Relaxed structures: HfTi2W3N6

Biaxial strain was applied to HfTi2W3N6 in the (0001) plane. Positive strain is tensile. The atoms and the rest of the lattice relaxed, so that the only stress is the imposed one.

HfTi2W3N6 (P3m1), -2% biaxial strain in the (0001) plane, relaxed in r2SCAN (VASP):
{"group": "P3m1", "cell": {"a": 2.832, "c": 17.155}, "sites": [["Hf", "1a", 0, 0, 0.6646], ["N", "1b", "1/3", "2/3", 0.2495], ["N", "1b", "1/3", "2/3", 0.5748], ["N", "1b", "1/3", "2/3", 0.9228], ["N", "1c", "2/3", "1/3", 0.0925], ["N", "1c", "2/3", "1/3", 0.406], ["N", "1c", "2/3", "1/3", 0.7544], ["Ti", "1a", 0, 0, 0.1708], ["Ti", "1a", 0, 0, 0.328], ["W", "1a", 0, 0, 0.0078], ["W", "1a", 0, 0, 0.4914], ["W", "1a", 0, 0, 0.8375]]}

HfTi2W3N6 (P3m1), -2% biaxial strain in the (0001) plane, relaxed in PBEsol (Quantum ESPRESSO):
{"group": "P3m1", "cell": {"a": 2.809, "c": 17.096}, "sites": [["Hf", "1a", 0, 0, 0.6647], ["N", "1b", "1/3", "2/3", 0.2493], ["N", "1b", "1/3", "2/3", 0.5739], ["N", "1b", "1/3", "2/3", 0.9228], ["N", "1c", "2/3", "1/3", 0.0911], ["N", "1c", "2/3", "1/3", 0.407], ["N", "1c", "2/3", "1/3", 0.7557], ["Ti", "1a", 0, 0, 0.1708], ["Ti", "1a", 0, 0, 0.3277], ["W", "1a", 0, 0, 0.0077], ["W", "1a", 0, 0, 0.4913], ["W", "1a", 0, 0, 0.8379]]}

HfTi2W3N6 (P3m1), -1% biaxial strain in the (0001) plane, relaxed in r2SCAN (VASP):
{"group": "P3m1", "cell": {"a": 2.861, "c": 17.062}, "sites": [["Hf", "1a", 0, 0, 0.6647], ["N", "1b", "1/3", "2/3", 0.2495], ["N", "1b", "1/3", "2/3", 0.5749], ["N", "1b", "1/3", "2/3", 0.9229], ["N", "1c", "2/3", "1/3", 0.0924], ["N", "1c", "2/3", "1/3", 0.4058], ["N", "1c", "2/3", "1/3", 0.7544], ["Ti", "1a", 0, 0, 0.1708], ["Ti", "1a", 0, 0, 0.3279], ["W", "1a", 0, 0, 0.0077], ["W", "1a", 0, 0, 0.4913], ["W", "1a", 0, 0, 0.8378]]}

HfTi2W3N6 (P3m1), -1% biaxial strain in the (0001) plane, relaxed in PBEsol (Quantum ESPRESSO):
{"group": "P3m1", "cell": {"a": 2.838, "c": 17.007}, "sites": [["Hf", "1a", 0, 0, 0.6648], ["N", "1b", "1/3", "2/3", 0.2493], ["N", "1b", "1/3", "2/3", 0.5741], ["N", "1b", "1/3", "2/3", 0.9229], ["N", "1c", "2/3", "1/3", 0.0911], ["N", "1c", "2/3", "1/3", 0.4069], ["N", "1c", "2/3", "1/3", 0.7557], ["Ti", "1a", 0, 0, 0.1707], ["Ti", "1a", 0, 0, 0.3277], ["W", "1a", 0, 0, 0.0076], ["W", "1a", 0, 0, 0.4912], ["W", "1a", 0, 0, 0.8381]]}

HfTi2W3N6 (P3m1), +1% biaxial strain in the (0001) plane, relaxed in r2SCAN (VASP):
{"group": "P3m1", "cell": {"a": 2.919, "c": 16.87}, "sites": [["Hf", "1a", 0, 0, 0.6648], ["N", "1b", "1/3", "2/3", 0.2494], ["N", "1b", "1/3", "2/3", 0.5752], ["N", "1b", "1/3", "2/3", 0.9232], ["N", "1c", "2/3", "1/3", 0.0923], ["N", "1c", "2/3", "1/3", 0.4057], ["N", "1c", "2/3", "1/3", 0.7542], ["Ti", "1a", 0, 0, 0.1707], ["Ti", "1a", 0, 0, 0.3276], ["W", "1a", 0, 0, 0.0077], ["W", "1a", 0, 0, 0.4911], ["W", "1a", 0, 0, 0.8383]]}

HfTi2W3N6 (P3m1), +1% biaxial strain in the (0001) plane, relaxed in PBEsol (Quantum ESPRESSO):
{"group": "P3m1", "cell": {"a": 2.895, "c": 16.82}, "sites": [["Hf", "1a", 0, 0, 0.6649], ["N", "1b", "1/3", "2/3", 0.2492], ["N", "1b", "1/3", "2/3", 0.5742], ["N", "1b", "1/3", "2/3", 0.9231], ["N", "1c", "2/3", "1/3", 0.0909], ["N", "1c", "2/3", "1/3", 0.4068], ["N", "1c", "2/3", "1/3", 0.7557], ["Ti", "1a", 0, 0, 0.1706], ["Ti", "1a", 0, 0, 0.3275], ["W", "1a", 0, 0, 0.0075], ["W", "1a", 0, 0, 0.491], ["W", "1a", 0, 0, 0.8386]]}

HfTi2W3N6 (P3m1), +2% biaxial strain in the (0001) plane, relaxed in r2SCAN (VASP):
{"group": "P3m1", "cell": {"a": 2.948, "c": 16.771}, "sites": [["Hf", "1a", 0, 0, 0.6648], ["N", "1b", "1/3", "2/3", 0.2493], ["N", "1b", "1/3", "2/3", 0.5753], ["N", "1b", "1/3", "2/3", 0.9233], ["N", "1c", "2/3", "1/3", 0.0922], ["N", "1c", "2/3", "1/3", 0.4056], ["N", "1c", "2/3", "1/3", 0.7541], ["Ti", "1a", 0, 0, 0.1708], ["Ti", "1a", 0, 0, 0.3274], ["W", "1a", 0, 0, 0.0077], ["W", "1a", 0, 0, 0.4909], ["W", "1a", 0, 0, 0.8385]]}

HfTi2W3N6 (P3m1), +2% biaxial strain in the (0001) plane, relaxed in PBEsol (Quantum ESPRESSO):
{"group": "P3m1", "cell": {"a": 2.924, "c": 16.729}, "sites": [["Hf", "1a", 0, 0, 0.6649], ["N", "1b", "1/3", "2/3", 0.2491], ["N", "1b", "1/3", "2/3", 0.5743], ["N", "1b", "1/3", "2/3", 0.9232], ["N", "1c", "2/3", "1/3", 0.0909], ["N", "1c", "2/3", "1/3", 0.4067], ["N", "1c", "2/3", "1/3", 0.7557], ["Ti", "1a", 0, 0, 0.1706], ["Ti", "1a", 0, 0, 0.3273], ["W", "1a", 0, 0, 0.0075], ["W", "1a", 0, 0, 0.4908], ["W", "1a", 0, 0, 0.8388]]}

HfTi2W3N6 (P3m1), +2% biaxial strain in the (0001) plane, other dimensions held, relaxed in r2SCAN (VASP):
{"group": "P3m1", "cell": {"a": 2.948, "c": 16.964}, "sites": [["Hf", "1a", 0, 0, 0.6648], ["N", "1b", "1/3", "2/3", 0.2494], ["N", "1b", "1/3", "2/3", 0.5753], ["N", "1b", "1/3", "2/3", 0.9231], ["N", "1c", "2/3", "1/3", 0.0919], ["N", "1c", "2/3", "1/3", 0.4059], ["N", "1c", "2/3", "1/3", 0.7543], ["Ti", "1a", 0, 0, 0.1706], ["Ti", "1a", 0, 0, 0.3276], ["W", "1a", 0, 0, 0.0075], ["W", "1a", 0, 0, 0.4911], ["W", "1a", 0, 0, 0.8384]]}

HfTi2W3N6 (P3m1), +2% biaxial strain in the (0001) plane, other dimensions held, relaxed in PBEsol (Quantum ESPRESSO):
{"group": "P3m1", "cell": {"a": 2.924, "c": 16.914}, "sites": [["Hf", "1a", 0, 0, 0.665], ["N", "1b", "1/3", "2/3", 0.2491], ["N", "1b", "1/3", "2/3", 0.5742], ["N", "1b", "1/3", "2/3", 0.9231], ["N", "1c", "2/3", "1/3", 0.0904], ["N", "1c", "2/3", "1/3", 0.4071], ["N", "1c", "2/3", "1/3", 0.756], ["Ti", "1a", 0, 0, 0.1705], ["Ti", "1a", 0, 0, 0.3275], ["W", "1a", 0, 0, 0.0074], ["W", "1a", 0, 0, 0.491], ["W", "1a", 0, 0, 0.8387]]}
